Relaxed structures: Mg2YPd4Zn

One point defect at a time was put into Mg2YPd4Zn: Y-on-Mg antisite; Zn vacancy. The perfect cell has 32 atoms. Its lattice was held, and the atoms relaxed.

Mg2YPd4Zn (R-3m), relaxed in r2SCAN (VASP):
{"group": "R-3m", "cell": {"a": 4.521, "c": 22.885}, "sites": [["Mg", "6c", 0, 0, 0.2432], ["Pd", "6c", 0, 0, 0.1274], ["Pd", "6c", 0, 0, 0.3884], ["Y", "3a", 0, 0, 0], ["Zn", "3b", 0, 0, 0.5]]}

Mg2YPd4Zn (R-3m), relaxed in PBEsol (VASP):
{"group": "R-3m", "cell": {"a": 4.504, "c": 22.543}, "sites": [["Mg", "6c", 0, 0, 0.2445], ["Pd", "6c", 0, 0, 0.1274], ["Pd", "6c", 0, 0, 0.3867], ["Y", "3a", 0, 0, 0], ["Zn", "3b", 0, 0, 0.5]]}

A neutral Y-on-Mg antisite in Mg2YPd4Zn (R-3m), 32-atom cell, relaxed in r2SCAN (VASP):
{"group": "R3m", "cell": {"a": 9.042, "c": 22.885}, "sites": [["Mg", "3a", 0, 0, 0.267], ["Mg", "9b", 0.1698, 0.3396, 0.0762], ["Mg", "9b", 0.1731, 0.3462, 0.5842], ["Pd", "3a", 0, 0, 0.0928], ["Pd", "3a", 0, 0, 0.3804], ["Pd", "3a", 0, 0, 0.6253], ["Pd", "3a", 0, 0, 0.8687], ["Pd", "9b", 0.001, 0.5005, 0.1209], ["Pd", "9b", 0.1667, 0.3334, 0.9613], ["Pd", "9b", 0.1674, 0.3348, 0.2295], ["Pd", "9b", 0.1715, 0.3429, 0.7001], ["Y", "3a", 0, 0, 0.5046], ["Y", "3a", 0, 0, 0.7427], ["Y", "9b", 0.1844, 0.3688, 0.8335], ["Zn", "3a", 0, 0, 0.983], ["Zn", "9b", 0.0057, 0.5028, 0.0062]]}

A neutral Y-on-Mg antisite in Mg2YPd4Zn (R-3m), 32-atom cell, relaxed in PBEsol (VASP):
{"group": "R3m", "cell": {"a": 9.007, "c": 22.543}, "sites": [["Mg", "3a", 0, 0, 0.7354], ["Mg", "9b", 0.0066, 0.5033, 0.2555], ["Mg", "9b", 0.0121, 0.5061, 0.7492], ["Pd", "3a", 0, 0, 0.1313], ["Pd", "3a", 0, 0, 0.3752], ["Pd", "3a", 0, 0, 0.6207], ["Pd", "3a", 0, 0, 0.9052], ["Pd", "9b", 0.0003, 0.5001, 0.8787], ["Pd", "9b", 0.0011, 0.5006, 0.3719], ["Pd", "9b", 0.0023, 0.5012, 0.1059], ["Pd", "9b", 0.01, 0.505, 0.6323], ["Y", "3a", 0, 0, 0.2574], ["Y", "3a", 0, 0, 0.4962], ["Y", "9b", 0.0322, 0.5161, 0.4998], ["Zn", "3a", 0, 0, 0.016], ["Zn", "9b", 0.1692, 0.3383, 0.3277]]}

A neutral Zn vacancy in Mg2YPd4Zn (R-3m), 32-atom cell, relaxed in r2SCAN (VASP):
{"group": "R-3m", "cell": {"a": 9.042, "c": 22.885}, "sites": [["Mg", "6c", 0, 0, 0.2434], ["Mg", "18h", 0.0016, 0.5008, 0.242], ["Pd", "6c", 0, 0, 0.1275], ["Pd", "6c", 0, 0, 0.3952], ["Pd", "18h", 0.0022, 0.5011, 0.6115], ["Pd", "18h", 0.0051, 0.5026, 0.8735], ["Y", "3a", 0, 0, 0], ["Y", "9e", 0, 0.5, 0], ["Zn", "9d", 0, 0.5, 0.5]]}

A neutral Zn vacancy in Mg2YPd4Zn (R-3m), 32-atom cell, relaxed in PBEsol (VASP):
{"group": "R-3m", "cell": {"a": 9.007, "c": 22.543}, "sites": [["Mg", "6c", 0, 0, 0.2453], ["Mg", "18h", 0.0022, 0.5011, 0.2431], ["Pd", "6c", 0, 0, 0.1276], ["Pd", "6c", 0, 0, 0.3919], ["Pd", "18h", 0.0024, 0.5012, 0.6132], ["Pd", "18h", 0.0058, 0.5029, 0.8736], ["Y", "3a", 0, 0, 0], ["Y", "9e", 0, 0.5, 0], ["Zn", "9d", 0, 0.5, 0.5]]}
